Relaxed structures from a DFT study of Y on Be's site in BeO (P63mc)

They can include metastable forms and reference structures, such as a clean host or a free molecule. Learned potentials proposed many of the starting structures, and made any amorphous part.

A periodic cell (Be111O112Y, atomic moments summing to 0.8 μB), relaxed in r2SCAN:
224
Lattice="-1.3454 11.6517 -4.3705 -9.4179 6.991 4.3705 9.4179 -2.3303 8.741" pbc="T T T"
O -1.347 8.549 -2.72
O -2.704 10.868 -2.723
O 0.013 10.867 -2.722
O -4.037 13.196 -2.717
Be -1.346 10.101 -2.188
Be -2.722 12.39 -2.072
O 0.001 3.563 -0.707
O -1.394 5.543 -0.538
O -2.703 7.798 -0.536
O 0.001 7.799 -0.535
O -4.044 10.096 -0.533
O -1.347 10.111 -0.53
O 1.351 10.098 -0.533
O -5.386 12.421 -0.532
O -2.734 12.401 -0.452
O -6.704 14.734 -0.537
Y 0 1.532 -0.122
Be -1.363 4.016 -0.013
Be -2.716 6.26 0.005
Be 0.001 6.257 -0.007
Be -4.041 8.553 -0.001
Be -1.348 8.56 -0.001
Be 1.354 8.554 0.001
Be -5.38 10.874 0.001
Be -2.7 10.861 0.033
Be 0.007 10.86 0.032
Be -6.721 13.198 -0.003
Be -4.051 13.203 0.031
Be -1.345 13.202 -0.001
Be -8.043 15.489 0.004
Be -9.307 17.773 -0.014
O -4.029 3.879 1.648
O -1.344 3.891 1.647
O 1.345 3.889 1.647
O 0.002 6.219 1.649
O -4.018 8.55 1.647
O -6.686 8.555 1.614
O -8.032 10.912 1.601
O 2.67 10.879 1.645
O -6.713 13.218 1.646
O -5.375 15.539 1.648
O -5.372 6.21 1.654
O -2.691 6.223 1.657
O 2.696 6.219 1.659
O -1.339 8.547 1.651
O 1.346 8.546 1.653
O 4.031 8.546 1.655
O -5.372 10.878 1.654
O -2.69 10.866 1.673
O -0.007 10.865 1.671
O -9.419 13.212 1.65
O -4.041 13.21 1.671
O -1.346 13.204 1.66
O -8.064 15.526 1.656
O 0.001 1.493 2.027
Be -2.683 3.104 2.185
Be 0 3.098 2.231
Be 2.684 3.101 2.186
Be -4.023 5.433 2.187
Be -1.342 5.445 2.191
Be 1.345 5.442 2.191
Be 4.029 5.424 2.187
Be -5.344 7.767 2.182
Be -2.677 7.773 2.19
Be 0.002 7.77 2.187
Be 2.684 7.767 2.191
Be -6.72 10.101 2.166
Be -4.032 10.098 2.194
Be -1.347 10.094 2.201
Be 1.334 10.097 2.194
Be 3.999 10.1 2.182
Be -5.38 12.431 2.192
Be -2.689 12.429 2.19
Be -0.004 12.428 2.19
Be -8.055 12.461 2.18
Be -9.416 14.767 2.186
Be -6.714 14.765 2.189
Be -4.038 14.762 2.193
Be -8.058 17.079 2.188
Be 1.378 0.738 2.299
O -7.647 7.563 3.722
O 6.301 9.893 3.722
O 4.045 0.777 3.839
O -2.679 3.098 3.84
O 2.683 3.094 3.841
O 5.379 3.106 3.836
O -6.656 5.344 3.833
O -4.004 5.421 3.836
O -1.337 5.438 3.841
O 1.343 5.434 3.841
O 4.016 5.405 3.837
O 5.313 7.672 3.831
O -5.248 7.759 3.834
O -2.651 7.769 3.841
O 0.003 7.764 3.839
O 2.666 7.753 3.84
O -6.745 10.087 3.83
O -4.033 10.102 3.843
O -1.353 10.098 3.847
O 1.307 10.096 3.842
O 3.904 10.091 3.834
O -5.379 12.429 3.841
O -2.689 12.43 3.842
O -0.004 12.43 3.841
O -8.023 12.533 3.833
O -6.708 14.786 3.839
O -4.039 14.759 3.837
O 1.389 0.749 3.918
O 0.001 3.136 3.893
Be 4.036 -0.774 4.369
Be 2.707 1.55 4.402
Be 5.384 1.556 4.369
Be -4.02 3.873 4.369
Be -1.343 3.89 4.391
Be 1.346 3.887 4.391
Be 4.026 3.867 4.372
Be -5.336 6.194 4.364
Be -2.671 6.213 4.372
Be 0.003 6.212 4.375
Be 2.681 6.202 4.372
Be 5.354 6.166 4.373
Be -6.566 8.51 4.367
Be -3.973 8.549 4.378
Be -1.328 8.545 4.377
Be 1.333 8.542 4.374
Be 3.996 8.525 4.363
Be 6.617 8.452 4.355
Be 5.221 10.842 4.367
Be -5.382 10.876 4.371
Be -2.693 10.88 4.375
Be -0.018 10.879 4.375
Be 2.628 10.877 4.378
Be -8.054 11.006 4.358
Be -6.699 13.248 4.379
Be -4.034 13.201 4.37
Be -1.346 13.207 4.375
Be 1.344 13.205 4.37
Be -5.374 15.549 4.372
Be -2.69 15.522 4.355
O 6.687 -0.765 5.984
O 2.695 1.557 6.042
O 5.375 1.557 6.023
O -1.349 3.891 6.039
O 1.351 3.889 6.04
O 4.033 3.88 6.022
O 6.713 3.9 6.014
O -5.373 6.212 6.018
O -2.682 6.216 6.024
O 0.002 6.215 6.029
O 2.687 6.21 6.025
O 5.372 6.206 6.023
O -6.725 8.533 6.024
O -4.023 8.547 6.026
O -1.338 8.546 6.027
O 1.342 8.544 6.025
O 4.031 8.542 6.014
O -5.388 10.864 6.019
O -2.694 10.875 6.023
O -0.006 10.877 6.022
O 2.682 10.871 6.026
O -4.045 13.186 6.016
O -1.346 13.203 6.028
O 1.353 13.188 6.017
O -2.704 15.494 5.988
Be 6.722 0.781 6.537
Be 2.689 7.765 6.549
Be 4.033 0.778 6.562
Be 0 3.104 6.554
Be 2.694 3.107 6.564
Be 5.378 3.111 6.555
Be 8.054 3.141 6.55
Be -4.028 5.437 6.552
Be -1.34 5.442 6.569
Be 1.342 5.439 6.568
Be 4.032 5.43 6.556
Be 6.72 5.447 6.556
Be -5.367 7.764 6.561
Be -2.684 7.769 6.554
Be 0.002 7.766 6.563
Be 5.368 7.757 6.558
Be -4.036 10.097 6.557
Be -1.347 10.103 6.552
Be 1.338 10.1 6.555
Be 4.025 10.091 6.561
Be -2.692 12.426 6.556
Be -0.001 12.427 6.557
Be 2.698 12.418 6.555
Be -4.059 14.728 6.55
Be -1.345 14.767 6.555
O 4.032 0.779 8.21
O 6.745 0.768 8.2
O 0.001 3.102 8.199
O 2.695 3.106 8.207
O 5.378 3.111 8.208
O -4.035 5.442 8.199
O -1.338 5.444 8.227
O 1.34 5.442 8.227
O 4.039 5.432 8.202
O -2.693 7.773 8.193
O 0.001 7.769 8.218
O 2.698 7.77 8.19
O -1.348 10.108 8.196
O 1.343 10.105 8.198
O -2.693 12.425 8.206
O 0.002 12.425 8.209
O -1.345 14.775 8.215
Be 5.381 1.557 8.739
Be 1.346 3.87 8.726
Be 4.035 3.883 8.742
Be -2.701 6.225 8.726
Be 2.704 6.22 8.725
Be -1.36 8.559 8.716
Be 1.362 8.556 8.716
Be -2.695 10.877 8.737
Be -0.003 10.874 8.738
Be -1.346 13.201 8.742
Be 0.001 6.223 8.774
O -1.385 8.583 10.342
O 1.36 3.842 10.359
O 0 6.243 10.48
Be 0 7.916 10.846
Be 2.715 3.076 10.921
Be -1.45 5.363 10.881
Be 1.45 5.363 10.881

A periodic cell (Be51O52Y, charge +1), relaxed in HSE06:
104
Lattice="6.7271 6.991 0 -2.6908 9.3213 0 4.0363 2.3303 8.741" pbc="T T T"
Be 2.739 10.882 0.003
Be 1.326 13.162 0.003
Be 4.008 13.243 0.003
O 1.336 3.873 1.645
O -0.001 6.214 1.642
O 5.372 6.227 1.646
O 1.342 8.545 1.642
O 4.049 8.544 1.636
O -1.349 8.561 1.634
O -0.011 10.863 1.645
O 5.398 10.876 1.638
O 4.026 3.871 1.656
O 2.695 6.215 1.651
O 2.707 10.877 1.652
O 4.027 13.219 1.651
O 6.725 8.545 1.992
Be 2.689 3.1 2.194
Be 1.344 5.448 2.18
Be 4.026 5.425 2.192
Be 0.005 7.764 2.184
Be 2.685 7.77 2.181
Be 1.359 10.091 2.18
Be 4.047 10.1 2.185
Be 2.689 12.43 2.189
Be 5.381 12.442 2.182
Be 4.034 14.767 2.182
Be 5.331 7.745 2.303
Be -1.303 10.068 2.305
Be 6.724 10.152 2.303
O 1.347 5.444 3.816
O 0.001 7.764 3.826
O 2.685 7.777 3.82
O 1.35 10.095 3.816
O 4.045 10.094 3.826
O 2.684 12.431 3.848
O 5.383 12.432 3.82
O 4.04 14.766 3.82
O 2.692 3.106 3.855
O 4.034 5.423 3.851
O 8.101 7.743 3.899
O 5.348 7.752 3.898
O 6.723 10.137 3.898
Be 2.679 6.23 4.345
Be 2.695 10.857 4.343
Be 4.05 13.213 4.342
Be 1.341 3.909 4.374
Be 4.035 3.879 4.38
Be 5.39 6.206 4.373
Be 1.34 8.545 4.36
Be 4.019 8.546 4.388
Be 6.728 8.548 4.378
Be 0.015 10.859 4.374
Be 5.367 10.892 4.387
Be 6.73 13.207 4.359
Be 5.389 15.514 4.389
O 2.671 6.245 5.979
O 5.414 6.224 5.995
O 4.033 8.54 6.024
O 9.413 8.515 5.996
O 1.333 8.554 6.011
O 6.734 8.553 6.022
O 2.693 10.839 5.977
O 5.365 10.883 6.024
O 8.049 10.899 5.996
O 4.072 13.212 5.976
O 6.741 13.209 6.01
O 5.38 15.515 6.027
O 4.037 3.883 6.15
Be 4.036 5.564 6.473
Be 8.057 7.739 6.545
Be 2.673 7.798 6.543
Be 5.395 7.785 6.544
Be 9.31 10.038 6.479
Be 1.34 10.097 6.535
Be 4.042 10.08 6.547
Be 6.705 10.104 6.543
Be 2.804 12.363 6.463
Be 5.413 12.432 6.543
Be 8.079 12.442 6.534
Be 4.042 14.746 6.54
Be 6.728 14.757 6.551
O 4.035 5.818 8.079
O 9.09 9.91 8.085
O 3.027 12.236 8.072
O 6.693 5.392 8.206
O 8.02 7.684 8.204
O 5.417 7.821 8.2
O 2.643 7.854 8.2
O 4.068 10.039 8.197
O 6.662 10.1 8.197
O 5.482 12.427 8.201
O 8.125 12.423 8.202
O 6.729 14.759 8.208
O 8.056 17.141 8.204
Y 4.044 3.88 8.692
Be 5.427 6.331 8.728
Be 9.313 8.445 8.73
Be 4.048 8.538 8.734
Be 6.726 8.558 8.737
Be 2.774 10.775 8.724
Be 5.371 10.866 8.734
Be 7.946 10.858 8.725
Be 4.176 13.164 8.729
Be 9.384 13.344 8.728

A periodic cell (Be51O52Y, net moment 1 μB), relaxed in HSE06:
104
Lattice="6.7271 6.991 0 -2.6908 9.3213 0 4.0363 2.3303 8.741" pbc="T T T"
Be 2.755 10.885 0.004
Be 1.32 13.16 0.004
Be 4.008 13.254 0.009
O 1.349 3.883 1.649
O 0.002 6.21 1.647
O -1.338 8.54 1.647
O 1.34 8.547 1.648
O 4.04 8.544 1.644
O 5.386 10.888 1.646
O 4.029 3.869 1.657
O 2.696 6.219 1.655
O 5.361 6.21 1.654
O 0 10.865 1.654
O 2.707 10.88 1.655
O 4.026 13.216 1.657
O 6.725 8.506 1.996
Be 2.687 3.1 2.193
Be 1.345 5.44 2.181
Be 4.024 5.423 2.196
Be 0.006 7.76 2.188
Be 2.686 7.772 2.185
Be 1.356 10.095 2.184
Be 4.05 10.1 2.182
Be 6.725 10.096 2.231
Be 2.688 12.431 2.195
Be 5.383 12.438 2.185
Be 4.033 14.767 2.179
Be 5.355 7.742 2.282
Be -1.327 10.066 2.279
O 1.346 5.445 3.818
O 4.032 5.426 3.849
O 0.004 7.762 3.834
O 2.683 7.778 3.825
O 1.354 10.095 3.821
O 4.046 10.094 3.827
O 2.686 12.431 3.85
O 5.385 12.434 3.825
O 4.041 14.767 3.82
O 2.691 3.104 3.852
O 8.107 7.739 3.896
O 5.341 7.75 3.895
O 6.723 10.132 3.877
Be 2.678 6.228 4.346
Be 2.697 10.861 4.348
Be 4.048 13.214 4.347
Be 1.336 3.901 4.365
Be 4.032 3.882 4.403
Be 5.388 6.208 4.372
Be 1.341 8.548 4.367
Be 4.022 8.545 4.387
Be 6.728 8.548 4.355
Be 0.013 10.859 4.372
Be 5.378 10.886 4.377
Be 6.732 13.206 4.363
Be 5.389 15.518 4.388
O 5.42 6.229 5.989
O 2.664 6.252 5.972
O 4.032 8.54 6.027
O 9.41 8.511 5.994
O 1.333 8.562 6.016
O 6.734 8.555 6.016
O 2.697 10.838 5.979
O 5.365 10.884 6.021
O 8.044 10.898 5.988
O 4.076 13.211 5.974
O 6.743 13.212 6.011
O 5.382 15.512 6.027
O 4.036 3.903 6.107
Be 4.035 5.576 6.494
Be 8.055 7.74 6.547
Be 5.397 7.783 6.549
Be 9.312 10.028 6.503
Be 6.705 10.105 6.545
Be 2.798 12.354 6.498
Be 5.415 12.434 6.549
Be 8.085 12.437 6.537
Be 4.038 14.742 6.543
Be 2.67 7.798 6.555
Be 1.34 10.12 6.554
Be 4.042 10.081 6.553
Be 6.732 14.76 6.557
O 4.04 5.89 8.054
O 8.999 9.89 8.084
O 3.112 12.225 8.08
O 6.698 5.394 8.205
O 8.015 7.674 8.204
O 5.428 7.832 8.201
O 2.633 7.865 8.206
O 4.064 10.03 8.2
O 6.636 10.107 8.198
O 5.509 12.434 8.205
O 8.131 12.424 8.2
O 6.731 14.764 8.212
O 8.052 17.148 8.216
Y 4.03 3.851 8.574
Be 5.406 6.323 8.732
Be 4.048 8.533 8.735
Be 9.303 8.461 8.735
Be 6.727 8.564 8.738
Be 2.778 10.797 8.733
Be 5.36 10.873 8.735
Be 7.934 10.857 8.732
Be 4.186 13.167 8.739
Be 9.41 13.334 8.734

A periodic cell (Be51O52Y, charge -1), relaxed in HSE06:
104
Lattice="6.7271 6.991 0 -2.6908 9.3213 0 4.0363 2.3303 8.741" pbc="T T T"
Be 1.381 4.024 0.03
Be -1.259 8.416 0.007
Be 0.138 10.809 0.019
Be 5.314 11.055 0.024
O 0.01 6.208 1.647
O 5.377 6.227 1.638
O 1.351 8.542 1.646
O 4.044 8.553 1.631
O 2.706 10.878 1.648
O 1.347 3.907 1.669
O 4.04 3.878 1.662
O 2.709 6.224 1.653
O -1.337 8.526 1.654
O 0.019 10.849 1.663
O 5.369 10.899 1.665
O 4.026 13.222 1.652
O 6.756 8.569 1.858
Be 2.689 3.096 2.175
Be 4.041 5.429 2.199
Be 1.359 5.455 2.195
Be 0.011 7.76 2.193
Be 2.7 7.77 2.187
Be 5.383 7.778 2.218
Be -1.324 10.078 2.245
Be 1.365 10.088 2.191
Be 4.041 10.105 2.188
Be 6.728 10.132 2.245
Be 2.689 12.433 2.195
Be 5.383 12.448 2.189
Be 4.036 14.769 2.185
O 2.654 3.08 3.801
O 1.361 5.447 3.826
O 4.045 5.419 3.844
O 0.018 7.757 3.822
O 2.703 7.77 3.826
O 5.367 7.777 3.837
O 1.355 10.088 3.821
O 4.04 10.1 3.827
O 2.688 12.426 3.834
O 5.399 12.436 3.815
O 4.04 14.763 3.812
O 8.079 7.741 3.853
O 6.712 10.127 3.86
Be 4.058 13.219 4.345
Be 3.991 3.838 4.383
Be 1.33 3.896 4.353
Be 2.713 6.213 4.38
Be 5.405 6.229 4.356
Be 1.351 8.538 4.372
Be 4.037 8.549 4.378
Be 6.733 8.547 4.36
Be -0.006 10.839 4.357
Be 2.692 10.873 4.375
Be 5.371 10.891 4.377
Be 6.744 13.212 4.37
Be 5.387 15.515 4.424
O 5.432 6.342 5.948
O 4.128 13.173 5.938
O 3.849 3.694 5.973
O 2.712 6.227 6.001
O 1.367 8.543 6.007
O 4.043 8.558 6.017
O 6.745 8.573 6.006
O 2.691 10.851 5.989
O 5.368 10.88 6.016
O 8.005 10.894 5.974
O 6.768 13.205 6.008
O 5.459 15.536 5.993
O 6.693 17.783 5.973
Be 9.248 9.976 6.436
Be 8.054 7.679 6.528
Be 2.693 7.784 6.548
Be 5.417 7.821 6.539
Be 1.344 10.104 6.519
Be 4.024 10.105 6.548
Be 6.698 10.108 6.539
Be 5.426 12.44 6.535
Be 8.111 12.438 6.526
Be 2.777 12.527 6.508
Be 6.713 14.772 6.533
Be 4.213 5.563 6.58
Be 6.207 5.135 6.761
O 9.062 9.898 8.059
O 3.096 12.139 8.147
O 3.987 5.983 8.182
O 8.027 7.682 8.206
O 5.449 7.845 8.202
O 2.618 7.896 8.207
O 4.085 10.01 8.203
O 6.666 10.11 8.198
O 5.501 12.427 8.2
O 8.128 12.43 8.2
O 6.73 14.761 8.21
O 8.048 17.142 8.197
O 6.706 5.397 8.308
Y 4.104 3.941 8.418
Be 4.057 8.525 8.731
Be 9.321 8.475 8.717
Be 6.749 8.566 8.732
Be 5.373 10.865 8.729
Be 7.975 10.856 8.717
Be 6.779 13.216 8.734
Be 5.364 15.494 8.734
Be 8.027 15.594 8.736

A periodic cell (Be51O52Y, charge -2, net moment 1 μB), relaxed in HSE06:
104
Lattice="6.7271 6.991 0 -2.6908 9.3213 0 4.0363 2.3303 8.741" pbc="T T T"
Be 5.276 6.128 0.013
Be 3.948 8.52 0.012
Be 1.307 13.15 0
Be 1.413 4.066 0.062
Be 5.334 11.077 0.066
O -1.358 8.553 1.638
O 1.334 8.556 1.645
O -0.006 10.864 1.637
O 2.692 10.877 1.639
O 4.022 13.235 1.642
O 1.369 3.928 1.695
O 4.027 3.872 1.657
O 0.001 6.225 1.651
O 2.705 6.239 1.668
O 5.36 6.207 1.674
O 4.027 8.552 1.664
O 5.365 10.923 1.695
O 6.713 8.586 1.869
Be 2.682 3.1 2.192
Be 4.025 5.425 2.224
Be 1.352 5.473 2.215
Be -0.009 7.783 2.185
Be 2.687 7.787 2.194
Be 5.377 7.779 2.222
Be -1.363 10.113 2.218
Be 1.343 10.105 2.176
Be 4.037 10.108 2.184
Be 6.725 10.133 2.237
Be 2.696 12.424 2.167
Be 5.378 12.463 2.201
Be 4.021 14.777 2.187
O 2.661 3.087 3.806
O 1.341 5.47 3.835
O -0.013 7.792 3.817
O 2.679 7.798 3.821
O 1.34 10.104 3.811
O 4.049 10.088 3.82
O 2.732 12.399 3.774
O 5.384 12.443 3.817
O 4.022 14.768 3.825
O 4.02 5.405 3.87
O 5.352 7.756 3.864
O 8.067 7.753 3.853
O 6.712 10.134 3.862
Be 4.044 13.209 4.34
Be 4.053 3.784 4.388
Be 1.333 3.913 4.363
Be 2.674 6.243 4.385
Be 5.354 6.205 4.398
Be 4.031 8.546 4.384
Be 1.322 8.559 4.367
Be 6.719 8.555 4.363
Be 2.699 10.848 4.35
Be -0.016 10.867 4.387
Be 5.376 10.896 4.377
Be 6.721 13.229 4.416
Be 5.361 15.533 4.393
O 4.133 3.407 5.877
O 5.379 6.262 6.013
O 2.653 6.4 5.965
O 4.054 8.543 6.026
O 9.359 8.456 5.99
O 1.293 8.58 6.001
O 6.723 8.57 6.012
O 2.754 10.72 5.968
O 5.375 10.886 6.015
O 8.031 10.869 5.95
O 4.052 13.194 5.951
O 6.625 13.288 5.972
O 5.314 15.528 6.025
Be 2.82 12.281 6.432
Be 2.643 3.139 6.506
Be 1.313 10.119 6.517
Be 6.73 10.134 6.538
Be 5.43 12.461 6.522
Be 6.687 14.743 6.529
Be 8.041 7.741 6.553
Be 5.405 7.796 6.558
Be 2.634 7.857 6.551
Be 4.073 10.061 6.558
Be 3.953 14.718 6.551
Be 3.944 5.732 6.696
Be 8.728 12.126 6.755
O 3.067 12.179 8.05
O 9.007 9.825 8.136
O 6.672 5.394 8.224
O 8.011 7.657 8.219
O 2.595 7.926 8.207
O 5.478 7.893 8.21
O 4.075 10.03 8.212
O 6.657 10.143 8.203
O 5.478 12.44 8.197
O 6.71 14.768 8.207
O 8.039 17.151 8.195
Y 4.029 3.992 8.321
O 4.05 6.099 8.278
O 8.14 12.441 8.286
Be 4.054 8.532 8.734
Be 6.767 8.602 8.74
Be 2.754 10.796 8.72
Be 5.364 10.886 8.726
Be 4.129 13.148 8.718
Be 6.779 13.208 8.708
Be 8.014 15.61 8.731

A periodic cell (Be51O52Y, charge -3), relaxed in HSE06:
104
Lattice="6.7271 6.991 0 -2.6908 9.3213 0 4.0363 2.3303 8.741" pbc="T T T"
Be 3.962 8.522 0.001
Be 1.412 4.067 0.071
Be 5.325 11.081 0.071
O -1.352 8.543 1.65
O 1.343 8.557 1.644
O 0.001 10.855 1.65
O 2.694 10.876 1.635
O 4.026 13.237 1.637
O 1.363 3.937 1.702
O 4.032 3.875 1.653
O 0.006 6.222 1.65
O 2.712 6.243 1.665
O 5.369 6.216 1.667
O 4.034 8.557 1.659
O 5.355 10.929 1.705
O 6.723 8.596 1.861
Be 2.68 3.1 2.173
Be 4.036 5.426 2.217
Be 1.358 5.478 2.217
Be -0.001 7.781 2.19
Be 2.695 7.79 2.194
Be 5.382 7.79 2.221
Be -1.357 10.109 2.224
Be 1.35 10.107 2.186
Be 4.032 10.115 2.192
Be 6.721 10.145 2.243
Be 2.698 12.427 2.159
Be 5.378 12.469 2.204
Be 4.027 14.778 2.193
O 2.638 3.087 3.771
O 1.355 5.475 3.833
O 0.008 7.788 3.806
O 2.695 7.801 3.819
O 5.359 7.779 3.846
O 8.068 7.765 3.842
O 1.346 10.108 3.816
O 4.046 10.102 3.826
O 2.737 12.409 3.757
O 5.392 12.451 3.814
O 4.029 14.774 3.817
O 4.033 5.409 3.859
O 6.708 10.145 3.861
Be 4.035 3.77 4.348
Be 4.048 13.225 4.345
Be 1.336 3.92 4.356
Be 2.696 6.243 4.391
Be 5.381 6.227 4.393
Be 1.334 8.56 4.375
Be 4.037 8.56 4.39
Be 6.729 8.563 4.367
Be -0.014 10.87 4.396
Be 2.692 10.874 4.388
Be 5.373 10.908 4.384
Be 6.731 13.237 4.42
Be 5.375 15.539 4.428
O 4.039 3.283 5.781
O 8.036 10.878 5.943
O 4.057 13.169 5.929
O 2.693 6.381 5.965
O 5.402 6.367 5.97
O 9.344 8.443 5.997
O 1.333 8.572 5.998
O 4.063 8.565 6.026
O 6.737 8.598 6.008
O 2.751 10.732 5.988
O 5.381 10.895 6.016
O 6.64 13.282 5.97
O 5.429 15.57 5.982
Be 2.627 3.102 6.474
Be 8.046 7.697 6.532
Be 2.657 7.843 6.544
Be 5.426 7.829 6.548
Be 1.323 10.12 6.505
Be 6.735 10.147 6.531
Be 2.748 12.435 6.476
Be 5.419 12.487 6.511
Be 6.672 14.758 6.501
Be 4.062 10.088 6.558
Be 6.048 5.107 6.744
Be 4.048 5.672 6.697
Be 8.778 12.116 6.749
O 9.024 9.821 8.128
O 3.074 12.141 8.111
O 8.01 7.658 8.22
O 2.6 7.925 8.206
O 5.481 7.891 8.211
O 4.088 10.019 8.218
O 6.67 10.145 8.203
O 5.48 12.441 8.197
O 6.715 14.764 8.207
O 8.039 17.141 8.198
Y 4.039 4.004 8.33
O 6.663 5.388 8.29
O 4.037 6.105 8.316
O 8.15 12.438 8.278
Be 9.314 8.445 8.74
Be 4.06 8.525 8.729
Be 6.772 8.598 8.732
Be 2.76 10.771 8.733
Be 5.37 10.888 8.721
Be 4.127 13.134 8.737
Be 6.782 13.21 8.693
Be 5.337 15.473 8.71
Be 8.013 15.606 8.721

A periodic cell (Be51O52Y, charge -5), relaxed in HSE06:
104
Lattice="6.7271 6.991 0 -2.6908 9.3213 0 4.0363 2.3303 8.741" pbc="T T T"
Be 1.38 4.021 0.007
Be 5.353 11.023 0.025
Be 5.266 6.109 0.104
Be -1.246 8.438 0.09
Be 3.898 8.531 0.099
Be 0.154 10.808 0.063
O 1.319 3.923 1.632
O 4.018 3.877 1.614
O 0.016 6.211 1.642
O 2.7 6.248 1.646
O 2.708 10.86 1.59
O 4.085 13.226 1.579
O -1.34 8.503 1.744
O 1.325 8.563 1.661
O 0.04 10.875 1.702
O 5.37 10.899 1.674
O 5.381 6.15 1.766
O 3.974 8.594 1.763
O 6.722 8.531 1.937
Be 2.758 12.414 2.025
Be 2.634 3.099 2.109
Be 4.021 5.443 2.18
Be 1.35 5.463 2.19
Be 0.008 7.767 2.229
Be 2.666 7.8 2.231
Be 5.347 7.761 2.247
Be 1.371 10.12 2.222
Be 6.703 10.104 2.244
Be 5.395 12.441 2.186
Be 4.046 14.737 2.233
Be -1.33 10.084 2.268
Be 4.019 10.129 2.259
O 2.856 12.45 3.546
O 2.544 3.123 3.657
O 4.016 5.437 3.796
O 1.346 5.479 3.8
O 0.015 7.784 3.824
O 2.681 7.788 3.837
O 1.331 10.139 3.836
O 4.06 10.105 3.849
O 6.682 10.134 3.849
O 5.42 12.44 3.794
O 4.053 14.762 3.849
Be 4.043 3.833 3.946
O 5.343 7.758 3.878
O 8.079 7.766 3.879
Be 4.067 13.201 4.325
Be 1.296 3.922 4.353
Be 2.676 6.231 4.394
Be 5.39 6.209 4.394
Be 1.34 8.581 4.448
Be 4.015 8.588 4.401
Be 6.719 8.555 4.372
Be -0.012 10.924 4.422
Be 5.341 10.891 4.396
Be 6.731 13.232 4.43
Be 2.446 11.134 4.543
Be 5.396 15.542 4.459
O 1.488 12.486 5.221
O 7.942 10.903 5.901
O 4.036 13.113 5.909
O 2.724 6.272 5.962
O 5.408 6.296 5.968
O 1.343 8.433 5.986
O 4.058 8.527 6.033
O 9.342 8.547 6.008
O 6.721 8.576 6.013
O 5.356 10.867 6.027
O 6.595 13.269 5.965
O 5.459 15.602 6.003
O 2.752 10.739 6.053
Be 3.123 3.19 6.347
Be 2.482 12.518 6.421
Be 8.095 7.746 6.531
Be 2.641 7.779 6.515
Be 5.414 7.778 6.531
Be 6.734 10.143 6.526
Be 5.386 12.46 6.501
Be 6.717 14.76 6.473
Be 4.055 5.444 6.635
Be 4.029 10.069 6.563
Be 6.062 5.009 6.719
Be 8.781 11.953 6.706
Be 1.342 10.821 6.84
O 4.036 5.982 8.203
O 8.02 7.656 8.216
O 2.631 7.872 8.195
O 5.473 7.854 8.203
O 4.075 9.986 8.233
O 6.626 10.146 8.204
O 5.512 12.44 8.187
O 6.733 14.754 8.208
O 6.666 5.367 8.262
O 8.177 12.396 8.254
O 8.046 17.152 8.326
Y 4.04 3.879 8.43
O 3.162 12.147 8.422
O 8.948 9.836 8.549
Be 4.062 8.504 8.715
Be 6.778 8.607 8.709
Be 5.332 10.897 8.716
Be 6.818 13.187 8.652
Be 5.34 15.467 8.653
Be 8.051 15.599 8.673

A periodic cell (Be51O52Y, charge -4, net moment 1 μB), relaxed in HSE06:
104
Lattice="6.7271 6.991 0 -2.6908 9.3213 0 4.0363 2.3303 8.741" pbc="T T T"
Be 1.387 4.05 0.023
Be 5.276 6.115 0.04
Be -1.27 8.448 0.028
Be 0.118 10.804 0.026
Be 5.342 11.054 0.043
Be 3.918 8.526 0.066
O 1.33 3.933 1.65
O 4.025 3.879 1.622
O 0.01 6.221 1.644
O 2.701 6.253 1.645
O 2.702 10.867 1.605
O 4.056 13.232 1.608
O 5.383 6.184 1.714
O -1.346 8.521 1.7
O 1.333 8.563 1.65
O 4.004 8.578 1.729
O 0.017 10.861 1.669
O 5.364 10.912 1.691
O 6.723 8.548 1.966
Be 2.646 3.096 2.109
Be 2.73 12.42 2.079
Be 4.029 5.448 2.175
Be 1.351 5.471 2.196
Be 0.003 7.778 2.208
Be 2.676 7.797 2.214
Be 1.357 10.117 2.194
Be 4.025 10.124 2.218
Be 5.389 12.458 2.195
Be 4.039 14.761 2.216
Be 5.361 7.765 2.257
Be -1.335 10.088 2.267
Be 6.714 10.123 2.253
O 2.805 12.418 3.631
O 2.572 3.102 3.666
O 4.021 5.447 3.788
O 1.347 5.475 3.812
O 0.018 7.794 3.822
O 2.679 7.805 3.837
O 1.352 10.131 3.82
O 4.038 10.12 3.846
O 5.405 12.453 3.805
O 4.04 14.775 3.834
O 5.344 7.774 3.88
O 8.091 7.77 3.881
O 6.694 10.148 3.867
Be 4.038 3.816 4.045
Be 1.33 3.918 4.35
Be 4.049 13.22 4.337
Be 2.682 6.237 4.386
Be 5.377 6.218 4.396
Be 1.335 8.585 4.4
Be 4.025 8.572 4.403
Be 6.73 8.562 4.375
Be 0.012 10.933 4.412
Be 2.666 10.944 4.408
Be 5.368 10.913 4.395
Be 6.732 13.239 4.42
Be 5.386 15.55 4.449
O 4.071 3.321 5.394
O 8.044 10.863 5.927
O 4.038 13.149 5.917
O 2.685 6.334 5.957
O 5.391 6.323 5.968
O 9.378 8.51 6.02
O 1.343 8.586 6.018
O 4.051 8.562 6.03
O 6.733 8.589 6.015
O 2.735 10.772 6.006
O 5.378 10.894 6.018
O 6.622 13.292 5.966
O 5.455 15.602 5.996
Be 2.898 3.234 6.385
Be 2.529 12.572 6.424
Be 8.08 7.744 6.533
Be 2.662 7.81 6.537
Be 5.413 7.8 6.537
Be 6.753 10.148 6.53
Be 5.393 12.487 6.505
Be 6.686 14.77 6.501
Be 4.039 10.109 6.56
Be 1.335 10.193 6.561
Be 6.057 5.06 6.74
Be 4.051 5.475 6.673
Be 8.771 12.051 6.749
O 4.032 6.052 8.236
O 8.013 7.659 8.212
O 2.614 7.9 8.201
O 5.473 7.88 8.202
O 4.076 10.009 8.217
O 6.638 10.155 8.2
O 5.494 12.448 8.186
O 6.726 14.762 8.203
O 8.044 17.132 8.242
O 6.665 5.385 8.273
O 3.119 12.151 8.287
O 8.157 12.423 8.272
O 8.962 9.833 8.39
Y 4.029 3.942 8.451
Be 4.061 8.525 8.717
Be 6.774 8.61 8.711
Be 5.344 10.9 8.711
Be 6.796 13.2 8.669
Be 5.336 15.476 8.676
Be 8.034 15.601 8.711
